Monoclinic Bi3S4 from first principles

Bi3S4 was built from Bi3Te4 (R-3m) by replacing Te by S.

VASP relaxed the cell in r2SCAN+D3(BJ), with PBE PAW potentials (S, Bi_d), a 450 eV cutoff, Gaussian smearing of 0.1 eV.

Computing times, on virtual CPUs of a shared Intel Xeon server
Method | k-points | One run
r2SCAN+D3(BJ) (VASP) | 11×11×3 | not given
r2SCAN+D3(BJ) (GPAW) | 11×11×3 | 3.9 min on 8 CPUs
OFR2 (VASP) | 11×11×3 | not given
One run is the wall time to compute the 7-atom cell from scratch, at fixed geometry with those k-points, plus any analysis of its bands, orbitals and charges, which differs between methods.

The formation energy's elemental references include the S8 molecule. The density of states is a broadened average over interpolated bands, and can be 20% or more from the value at the Fermi level itself.

Property | r2SCAN+D3(BJ)
Formation energy (eV/atom) | −0.368
Volume per atom (Å³) | 25.95
Density of states at E_F (states/eV per atom) | 0.26

It has no band gap in r2SCAN+D3(BJ), and the states at the Fermi level are mainly Bi p and S p.

The crystal is monoclinic (C2/m). Its primitive cell in POSCAR format:
Bi3S4
1.0
1.9818 3.7565 0.0955
-1.9818 3.7565 0.0955
0 -2.2002 12.1448
S Bi
4 3
Direct
0.1334 0.1334 0.3903
0.8666 0.8666 0.6097
0.2886 0.2886 0.8723
0.7114 0.7114 0.1277
0 0 0
0.433 0.433 0.2845
0.567 0.567 0.7155